Ba3SrNi4Si4 (I4mm)

Ba3SrNi4Si4 was built from BaNiSi (P4/nmm) by replacing 25% of the Ba by Sr in an ordered pattern.

Method
Structure relaxed by r2SCAN in our DFT code. Relaxed separately: PBEsol (our DFT code), the machine-learned potential MACE-MPA-0 and BEEF-vdW (VASP).

Computing times, on virtual CPUs of a shared AMD EPYC server
Method | k-points | One run
r2SCAN (our DFT code) | 6×6×6 | 2 min on 1 CPU
PBEsol (our DFT code) | 6×6×6 | 79 s on 1 CPU
BEEF-vdW (VASP) | 6×6×6 | not given
MACE-MPA-0 | n/a | under 1 s on 1 CPU
One run is the wall time to compute the 12-atom cell from scratch, at fixed geometry with those k-points, plus any analysis of its bands, orbitals and charges, which differs between methods.

The properties listed below are for a state with no moment on Ni. BEEF-vdW is a GGA with nonlocal correlation for dispersion forces, fitted with surface chemistry in mind. The density of states is a broadened average over interpolated bands, and can be 20% or more from the value at the Fermi level itself.

Structure
The crystal is tetragonal (I4mm). Its primitive cell in POSCAR format:
Ba3SrNi4Si4
1.0
-4.0403 4.0403 0
-4.0403 -4.0403 0
4.0403 0 9.6636
Si Ni Sr Ba
4 4 1 3
Direct
0.1983 0.1983 0.8967
0.6946 0.6946 0.8893
0.3052 0.8052 0.1105
0.8052 0.3052 0.1105
0.9992 0.9992 0.002
0.5028 0.5028 0.002
0.9992 0.5028 0.002
0.5028 0.9992 0.002
0.885 0.885 0.27
0.3962 0.3962 0.2925
0.6056 0.1056 0.7113
0.1056 0.6056 0.7113

Stability
At 0 K, r2SCAN finds no imaginary vibration at the zone centre.

Properties
Property | r2SCAN | PBEsol | MACE-MPA-0 | BEEF-vdW
Formation energy (eV/atom) | −0.520 | −0.533 | −0.462 | −0.472
Volume per atom (Å³) | 26.29 | 24.84 | 26.72 | 26.41
Bulk modulus (GPa) | n/a | 25 | 27 | n/a
Density of states within 0.4 eV of E_F (states/eV per atom) | 0.68 | 0.73 | n/a | 0.75
Shear modulus (GPa) | n/a | 16 | 12 | n/a
Debye temperature from elasticity (K) | n/a | 207 | 187 | n/a

It has no band gap in r2SCAN.